Relaxed structures: NaScO2

In NaScO2, one Sc atom in 8 was replaced by Mg, Zr or Lu. All runs used one cell of 32 atoms, in which the atoms and the lattice relaxed.

Mg substituting for Sc in NaScO2 (I41/amd), 1 in 8, relaxed in r2SCAN (VASP):
{"group": "I-42m", "cell": {"a": 6.234, "c": 18.539}, "sites": [["Mg", "2b", 0, 0, 0.5], ["Na", "4c", 0, 0.5, 0], ["Na", "4e", 0, 0, 0.2486], ["Na", "8i", 0.2497, 0.2497, 0.621], ["O", "4e", 0, 0, 0.1136], ["O", "4e", 0, 0, 0.3885], ["O", "8h", 0, 0.5, 0.1373], ["O", "8i", 0.2449, 0.2449, 0.9873], ["O", "8i", 0.2495, 0.2495, 0.2626], ["Sc", "2a", 0, 0, 0], ["Sc", "4d", 0, 0.5, 0.25], ["Sc", "8i", 0.2457, 0.2457, 0.3763]]}

Mg substituting for Sc in NaScO2 (I41/amd), 1 in 8, relaxed in PBEsol (VASP):
{"group": "I-42m", "cell": {"a": 6.22, "c": 18.555}, "sites": [["Mg", "2b", 0, 0, 0.5], ["Na", "4c", 0, 0.5, 0], ["Na", "4e", 0, 0, 0.2485], ["Na", "8i", 0.2498, 0.2498, 0.6216], ["O", "4e", 0, 0, 0.1132], ["O", "4e", 0, 0, 0.3887], ["O", "8h", 0, 0.5, 0.1381], ["O", "8i", 0.2438, 0.2438, 0.9863], ["O", "8i", 0.2496, 0.2496, 0.263], ["Sc", "2a", 0, 0, 0], ["Sc", "4d", 0, 0.5, 0.25], ["Sc", "8i", 0.246, 0.246, 0.3761]]}

Zr substituting for Sc in NaScO2 (I41/amd), 1 in 8, spin-polarized, relaxed in r2SCAN (VASP):
{"group": "I-42m", "cell": {"a": 6.251, "c": 18.688}, "sites": [["Na", "4c", 0, 0.5, 0], ["Na", "4e", 0, 0, 0.2516], ["Na", "8i", 0.2499, 0.2499, 0.1274], ["O", "4e", 0, 0, 0.1122], ["O", "4e", 0, 0, 0.3878], ["O", "8h", 0, 0.5, 0.1377], ["O", "8i", 0.247, 0.247, 0.4875], ["O", "8i", 0.2495, 0.2495, 0.7626], ["Sc", "2a", 0, 0, 0], ["Sc", "4d", 0, 0.5, 0.25], ["Sc", "8i", 0.246, 0.246, 0.8739], ["Zr", "2b", 0, 0, 0.5]]}

Zr substituting for Sc in NaScO2 (I41/amd), 1 in 8, spin-polarized, relaxed in PBEsol (VASP):
{"group": "I-42m", "cell": {"a": 6.233, "c": 18.671}, "sites": [["Na", "4c", 0, 0.5, 0], ["Na", "4e", 0, 0, 0.2518], ["Na", "8i", 0.2499, 0.2499, 0.1276], ["O", "4e", 0, 0, 0.1115], ["O", "4e", 0, 0, 0.3882], ["O", "8h", 0, 0.5, 0.1382], ["O", "8i", 0.2466, 0.2466, 0.487], ["O", "8i", 0.2495, 0.2495, 0.7632], ["Sc", "2a", 0, 0, 0], ["Sc", "4d", 0, 0.5, 0.25], ["Sc", "8i", 0.246, 0.246, 0.8739], ["Zr", "2b", 0, 0, 0.5]]}

Lu substituting for Sc in NaScO2 (I41/amd), 1 in 8, relaxed in r2SCAN (VASP):
{"group": "I-42m", "cell": {"a": 6.244, "c": 18.868}, "sites": [["Lu", "2b", 0, 0, 0.5], ["Na", "4c", 0, 0.5, 0], ["Na", "4e", 0, 0, 0.2523], ["Na", "8i", 0.2496, 0.2496, 0.1276], ["O", "4e", 0, 0, 0.1127], ["O", "4e", 0, 0, 0.3836], ["O", "8h", 0, 0.5, 0.1389], ["O", "8i", 0.2454, 0.2454, 0.9851], ["O", "8i", 0.249, 0.249, 0.7627], ["Sc", "2a", 0, 0, 0], ["Sc", "4d", 0, 0.5, 0.25], ["Sc", "8i", 0.2476, 0.2476, 0.8735]]}

Lu substituting for Sc in NaScO2 (I41/amd), 1 in 8, relaxed in PBEsol (VASP):
{"group": "I-42m", "cell": {"a": 6.226, "c": 18.864}, "sites": [["Lu", "2b", 0, 0, 0.5], ["Na", "4c", 0, 0.5, 0], ["Na", "4e", 0, 0, 0.2524], ["Na", "8i", 0.2495, 0.2495, 0.1277], ["O", "4e", 0, 0, 0.1122], ["O", "4e", 0, 0, 0.3841], ["O", "8h", 0, 0.5, 0.1395], ["O", "8i", 0.2453, 0.2453, 0.9845], ["O", "8i", 0.2489, 0.2489, 0.7632], ["Sc", "2a", 0, 0, 0], ["Sc", "4d", 0, 0.5, 0.25], ["Sc", "8i", 0.2476, 0.2476, 0.8735]]}
